Trigonal BaAlPt2Zn2 from first principles

BaAlPt2Zn2 was derived from BaMgPt2Zn2 (P-3m1) by replacing Mg by Al.

Method
The DFT code relaxed the cell in r2SCAN, with the DFT code's soft PAW datasets, plane waves to 500 eV, Gaussian smearing of 0.1 eV. A copy was also relaxed with the hybrid HSE06.

Computing times, on virtual CPUs of a shared Intel Xeon server
Method | k-points | One run
r2SCAN | 9×9×5 | 76 s on 1 CPU
r2SCAN+SOC | 9×9×5 | 3.1 min on 2 CPUs
HSE06 | 7×7×4 | 94 s on 2 CPUs
One run is the wall time to compute the 6-atom cell from scratch, at fixed geometry with those k-points, plus any analysis of its bands, orbitals and charges, which differs between methods.

A machine-learned potential finds that this structure, once disturbed, distorts and gains at least 8 meV per atom. The plasma energy is the unscreened one, from the bands' slopes on the Fermi surface, which was sampled on a fine grid of its own, and not on the k-mesh. It is not the plasmon's energy, which is shifted by transitions between bands. Among metals that have been measured, Drude fits to optical data mostly come within 10% of such values for simple and noble metals. They are up to about 40% lower for transition metals and their compounds, and lower still for strongly correlated ones. The mean over directions is a root mean square, and can be far from the value in any one direction: here the values in the basal plane and along c differ by a factor of up to 3.1. Spin-orbit coupling can matter with Pt: in tests on metals with 5d elements, it lowered the plasma energy by 5% typically and 17% at most. The product ρλ of resistivity and mean free path follows from the Fermi surface alone, which was sampled on a fine grid of its own, and not on the k-mesh. It assumes one mean free path λ for all electrons, and gives neither ρ nor λ by itself. The smaller it is, the less resistivity a thin film's or wire's surfaces add. As a guide to real films it is rough: among metals that have been measured, fits to resistivity against thickness match it for some, and are larger for most, at times tenfold. The mean over directions is a harmonic one, and can be far from the value in any one direction: here the values in the basal plane and along c differ by a factor of up to 5.8. Spin-orbit coupling can matter with Pt: in tests on W and Pt, it raised ρλ by 10 to 25%. HSE06 tends to make a metal's bands too wide and its moments too large, so a GGA is often nearer to measurement.

Structure
The crystal is trigonal, P-3m1 (No. 164), with a = 4.343 Å, c = 7.520 Å. Its sites are Al 1b (0, 0, 1/2); Zn 2d (2/3, 1/3, 0.317); Ba 1a (0, 0, 0); Pt 2d (1/3, 2/3, 0.336).

Stability
At 0 K, HSE06 finds almost no stiffness against one strain.

Properties
Method | Formation energy (eV/atom) | Volume per atom (Å³) | Drude plasma energy (mean over directions), in eV | Resistivity times mean free path, ρλ (mean over directions), in 10⁻¹⁶ Ω m²
r2SCAN | −0.699 | 20.47 | 4.86 | 17.2
HSE06 | −0.709 | 20.68 | n/a | n/a

It has no band gap in r2SCAN. It has none in HSE06 either.